Tetragonal Sc4CuAuAg6 from first principles

Sc4CuAuAg6 was modelled from Sc2AuAg3 (P4mm) by replacing 50% of the Au by Cu in an ordered pattern.

The geometry is from r2SCAN (our DFT code, 500 eV cutoff) under symmetry constraints. Single-point runs followed with the hybrid HSE06 (our DFT code). Values from PBEsol (our DFT code) and the machine-learned potential SevenNet-0 follow a separate relaxation.

Computing times, on virtual CPUs of a shared Intel Xeon server
Method | k-points | One run
r2SCAN (our DFT code) | 6×6×6 | 2.5 min on 2 CPUs
r2SCAN (GPAW) | 6×6×6 | not given
PBEsol (our DFT code) | 6×6×6 | 2.3 min on 1 CPU
r2SCAN+SOC (our DFT code) | 6×6×6 | 7.6 min on 2 CPUs
HSE06 (our DFT code) | 6×6×6 | 3 min on 12 CPUs
HSEsol (our DFT code) | 6×6×6 | 3 min on 12 CPUs
SevenNet-0 | n/a | under 1 s on 1 CPU
One run is the wall time to compute the 12-atom cell from scratch, at fixed geometry with those k-points, plus any analysis of its bands, orbitals and charges, which differs between methods.

HSE06 tends to make a metal's bands too wide and its moments too large, so a GGA is often nearer to measurement. The density of states is a broadened average over interpolated bands, and can be 20% or more from the value at the Fermi level itself. The k-mesh alone can make changes of about 3% in the density of states, so its trend here is hardly resolved.

Property | Method and value
Formation energy (eV/atom) | r2SCAN gives −0.371, PBEsol gives −0.393, SevenNet-0 gives −0.370
Volume per atom (Å³) | r2SCAN gives 18.10, PBEsol gives 17.59, SevenNet-0 gives 18.64
Bulk modulus (GPa) | PBEsol gives 110, SevenNet-0 gives 89
Density of states within 0.4 eV of E_F (states/eV per atom) | r2SCAN gives 0.36, HSE06 gives 0.29, PBEsol gives 0.38

It has no band gap in r2SCAN. It has none in HSE06 or HSEsol either.

At 0 K, PBEsol finds no imaginary vibration at the zone centre.

The crystal is tetragonal, I4mm (No. 107), with a = 4.960 Å, c = 17.655 Å. Its sites are Sc 4b (0, 1/2, 0.0013), 2a (0, 0, 0.2445), 2a (0, 0, 0.7453); Ag 4b (0, 1/2, 0.1622), 4b (0, 1/2, 0.3307), 2a (0, 0, 0.4116), 2a (0, 0, 0.9168); Cu 2a (0, 0, 0.0800); Au 2a (0, 0, 0.5773).